Relaxed structures: Cd3HgSe4

In Cd3HgSe4, a fraction x of the Cd atoms was replaced by Mg. Every composition used one cell of 16 atoms with 6 of these sites, and the atoms and the lattice relaxed.

Cd3HgSe4 (Cm), relaxed in HSE06:
{"group": "Cm", "cell": {"a": 7.537, "b": 4.354, "c": 14.418, "beta": 100.05}, "sites": [["Cd", "2a", 0.2499, 0.5, 0.2498], ["Cd", "2a", 0.4997, 0, 0.4991], ["Cd", "2a", 0.5, 0.5, 0.0001], ["Hg", "2a", 0.2503, 0, 0.7505], ["Se", "2a", 0.0623, 0.5, 0.6867], ["Se", "2a", 0.0626, 0, 0.1878], ["Se", "2a", 0.3124, 0.5, 0.4373], ["Se", "2a", 0.3129, 0, 0.9387]]}

Cd3HgSe4 (Cm), relaxed in PBEsol:
{"group": "Cm", "cell": {"a": 7.466, "b": 4.314, "c": 14.279, "beta": 100.07}, "sites": [["Cd", "2a", 0.0004, 0.5, 0.5013], ["Cd", "2a", 0.2501, 0, 0.7502], ["Cd", "2a", 0.4999, 0.5, 0.9995], ["Hg", "2a", 0.2498, 0.5, 0.2496], ["Se", "2a", 0.187, 0.5, 0.061], ["Se", "2a", 0.1876, 0, 0.5627], ["Se", "2a", 0.4373, 0.5, 0.8119], ["Se", "2a", 0.4379, 0, 0.3138]]}

Cd3HgSe4 (Cm), relaxed in r2SCAN:
{"group": "Cm", "cell": {"a": 7.529, "b": 4.35, "c": 14.399, "beta": 100.06}, "sites": [["Cd", "2a", 0, 0, 0.0003], ["Cd", "2a", 0.2499, 0.5, 0.2498], ["Cd", "2a", 0.4996, 0, 0.4988], ["Hg", "2a", 0.2503, 0, 0.7506], ["Se", "2a", 0.0621, 0.5, 0.6861], ["Se", "2a", 0.0626, 0, 0.188], ["Se", "2a", 0.3124, 0.5, 0.4372], ["Se", "2a", 0.313, 0, 0.9392]]}

MgCd5Hg2Se8 (Cm), relaxed in PBEsol:
{"group": "Cm", "cell": {"a": 28.111, "b": 4.306, "c": 7.443, "beta": 94.99}, "sites": [["Cd", "2a", 0, 0.5, 0.5005], ["Cd", "2a", 0.25, 0, 0.7504], ["Cd", "2a", 0.2512, 0.5, 0.2501], ["Cd", "2a", 0.3754, 0.5, 0.6273], ["Cd", "2a", 0.3762, 0, 0.1233], ["Hg", "2a", 0.1234, 0.5, 0.8755], ["Hg", "2a", 0.1242, 0, 0.3738], ["Mg", "2a", 0.0006, 0, 0.9987], ["Se", "2a", 0.0286, 0.5, 0.8478], ["Se", "2a", 0.0295, 0, 0.338], ["Se", "2a", 0.1559, 0, 0.7191], ["Se", "2a", 0.1571, 0.5, 0.2189], ["Se", "2a", 0.2813, 0.5, 0.5949], ["Se", "2a", 0.2821, 0, 0.0933], ["Se", "2a", 0.4059, 0, 0.4689], ["Se", "2a", 0.4084, 0.5, 0.9695]]}

MgCd5Hg2Se8 (Cm), relaxed in r2SCAN:
{"group": "Cm", "cell": {"a": 28.34, "b": 4.336, "c": 7.499, "beta": 95.0}, "sites": [["Cd", "2a", 0.1235, 0.5, 0.8769], ["Cd", "2a", 0.1246, 0, 0.3725], ["Cd", "2a", 0.2486, 0, 0.7499], ["Cd", "2a", 0.2503, 0.5, 0.2497], ["Cd", "2a", 0.4998, 0, 0.4991], ["Hg", "2a", 0.376, 0.5, 0.6266], ["Hg", "2a", 0.377, 0, 0.1242], ["Mg", "2a", 0.4995, 0.5, 0.0013], ["Se", "2a", 0.091, 0, 0.0305], ["Se", "2a", 0.094, 0.5, 0.531], ["Se", "2a", 0.2176, 0.5, 0.9071], ["Se", "2a", 0.2186, 0, 0.4048], ["Se", "2a", 0.3427, 0, 0.7811], ["Se", "2a", 0.3443, 0.5, 0.2809], ["Se", "2a", 0.4707, 0.5, 0.6639], ["Se", "2a", 0.4719, 0, 0.1505]]}

Mg2CdHgSe4 (Cm), relaxed in HSE06:
{"group": "Cm", "cell": {"a": 7.434, "b": 4.293, "c": 14.146, "beta": 100.1}, "sites": [["Cd", "2a", 0.2502, 0.5, 0.2507], ["Hg", "2a", 0.2507, 0, 0.7519], ["Mg", "2a", 0.4992, 0, 0.4976], ["Mg", "2a", 0.4994, 0.5, 0.9982], ["Se", "2a", 0.0611, 0.5, 0.683], ["Se", "2a", 0.0612, 0, 0.1835], ["Se", "2a", 0.3139, 0.5, 0.4417], ["Se", "2a", 0.3144, 0, 0.9433]]}

Mg2CdHgSe4 (Cm), relaxed in PBEsol:
{"group": "Cm", "cell": {"a": 7.398, "b": 4.274, "c": 14.031, "beta": 100.15}, "sites": [["Cd", "2a", 0.2502, 0.5, 0.2505], ["Hg", "2a", 0.2505, 0, 0.7516], ["Mg", "2a", 0.4989, 0, 0.4969], ["Mg", "2a", 0.4993, 0.5, 0.9981], ["Se", "2a", 0.0612, 0.5, 0.6835], ["Se", "2a", 0.0616, 0, 0.1846], ["Se", "2a", 0.3138, 0.5, 0.4413], ["Se", "2a", 0.3145, 0, 0.9435]]}

Mg2CdHgSe4 (Cm), relaxed in r2SCAN:
{"group": "Cm", "cell": {"a": 7.427, "b": 4.29, "c": 14.136, "beta": 100.1}, "sites": [["Cd", "2a", 0.2503, 0.5, 0.2508], ["Hg", "2a", 0.2508, 0, 0.7522], ["Mg", "2a", 0.499, 0, 0.4971], ["Mg", "2a", 0.4993, 0.5, 0.9982], ["Se", "2a", 0.0608, 0.5, 0.6824], ["Se", "2a", 0.0612, 0, 0.1835], ["Se", "2a", 0.3139, 0.5, 0.4417], ["Se", "2a", 0.3147, 0, 0.9441]]}

Mg5CdHg2Se8 (Cm), relaxed in HSE06:
{"group": "Cm", "cell": {"a": 27.87, "b": 4.277, "c": 7.398, "beta": 95.03}, "sites": [["Cd", "2a", 0.1249, 0.5, 0.8742], ["Hg", "2a", 0.3753, 0, 0.1253], ["Hg", "2a", 0.377, 0.5, 0.6254], ["Mg", "2a", 0.0006, 0.5, 0.499], ["Mg", "2a", 0.1249, 0, 0.3761], ["Mg", "2a", 0.2477, 0.5, 0.251], ["Mg", "2a", 0.2485, 0, 0.7478], ["Mg", "2a", 0.4997, 0.5, 0.001], ["Se", "2a", 0.0926, 0, 0.0386], ["Se", "2a", 0.0937, 0.5, 0.5237], ["Se", "2a", 0.218, 0, 0.4062], ["Se", "2a", 0.2207, 0.5, 0.9067], ["Se", "2a", 0.3407, 0.5, 0.2815], ["Se", "2a", 0.3415, 0, 0.7791], ["Se", "2a", 0.4714, 0, 0.1573], ["Se", "2a", 0.4728, 0.5, 0.6571]]}

Mg5CdHg2Se8 (Cm), relaxed in PBEsol:
{"group": "Cm", "cell": {"a": 27.683, "b": 4.262, "c": 7.366, "beta": 95.01}, "sites": [["Cd", "2a", 0.3752, 0, 0.1259], ["Hg", "2a", 0.1234, 0, 0.3744], ["Hg", "2a", 0.1246, 0.5, 0.8746], ["Mg", "2a", 0.0004, 0, 0.9996], ["Mg", "2a", 0.2517, 0.5, 0.252], ["Mg", "2a", 0.2522, 0, 0.7492], ["Mg", "2a", 0.3751, 0.5, 0.6237], ["Mg", "2a", 0.4997, 0, 0.5007], ["Se", "2a", 0.0275, 0, 0.343], ["Se", "2a", 0.0285, 0.5, 0.8428], ["Se", "2a", 0.1583, 0.5, 0.2204], ["Se", "2a", 0.1588, 0, 0.7187], ["Se", "2a", 0.2796, 0, 0.0934], ["Se", "2a", 0.2818, 0.5, 0.5939], ["Se", "2a", 0.4062, 0, 0.4749], ["Se", "2a", 0.4071, 0.5, 0.9628]]}

Mg5CdHg2Se8 (Cm), relaxed in r2SCAN:
{"group": "Cm", "cell": {"a": 27.856, "b": 4.273, "c": 7.392, "beta": 95.02}, "sites": [["Cd", "2a", 0.1248, 0.5, 0.874], ["Hg", "2a", 0.3754, 0, 0.1252], ["Hg", "2a", 0.3773, 0.5, 0.6257], ["Mg", "2a", 0.0007, 0.5, 0.4989], ["Mg", "2a", 0.125, 0, 0.3763], ["Mg", "2a", 0.2475, 0.5, 0.251], ["Mg", "2a", 0.2483, 0, 0.7477], ["Mg", "2a", 0.4997, 0.5, 0.0011], ["Se", "2a", 0.0926, 0, 0.0388], ["Se", "2a", 0.0937, 0.5, 0.5234], ["Se", "2a", 0.2179, 0, 0.4061], ["Se", "2a", 0.2207, 0.5, 0.9067], ["Se", "2a", 0.3404, 0.5, 0.2817], ["Se", "2a", 0.3412, 0, 0.7787], ["Se", "2a", 0.4717, 0, 0.1574], ["Se", "2a", 0.4733, 0.5, 0.6573]]}

Mg3HgSe4 (Cm), relaxed in HSE06:
{"group": "Cm", "cell": {"a": 7.374, "b": 4.259, "c": 14.049, "beta": 100.09}, "sites": [["Hg", "2a", 0.2509, 0, 0.7526], ["Mg", "2a", 0.0008, 0, 0.0024], ["Mg", "2a", 0.2497, 0.5, 0.249], ["Mg", "2a", 0.4982, 0, 0.4948], ["Se", "2a", 0.0605, 0.5, 0.6813], ["Se", "2a", 0.0631, 0, 0.1892], ["Se", "2a", 0.3119, 0.5, 0.4356], ["Se", "2a", 0.315, 0, 0.945]]}

Mg3HgSe4 (Cm), relaxed in PBEsol:
{"group": "Cm", "cell": {"a": 7.35, "b": 4.246, "c": 13.97, "beta": 100.12}, "sites": [["Hg", "2a", 0.2507, 0, 0.7524], ["Mg", "2a", 0.0005, 0, 0.0017], ["Mg", "2a", 0.2496, 0.5, 0.2488], ["Mg", "2a", 0.4984, 0, 0.495], ["Se", "2a", 0.0607, 0.5, 0.6823], ["Se", "2a", 0.0631, 0, 0.1891], ["Se", "2a", 0.3121, 0.5, 0.4361], ["Se", "2a", 0.3149, 0, 0.9447]]}

Mg3HgSe4 (Cm), relaxed in r2SCAN:
{"group": "Cm", "cell": {"a": 7.367, "b": 4.255, "c": 14.047, "beta": 100.08}, "sites": [["Hg", "2a", 0.2489, 0.5, 0.2469], ["Mg", "2a", 0.0019, 0.5, 0.5056], ["Mg", "2a", 0.2504, 0, 0.751], ["Mg", "2a", 0.4992, 0.5, 0.9975], ["Se", "2a", 0.1848, 0.5, 0.0542], ["Se", "2a", 0.1882, 0, 0.5646], ["Se", "2a", 0.4369, 0.5, 0.8108], ["Se", "2a", 0.4397, 0, 0.3193]]}
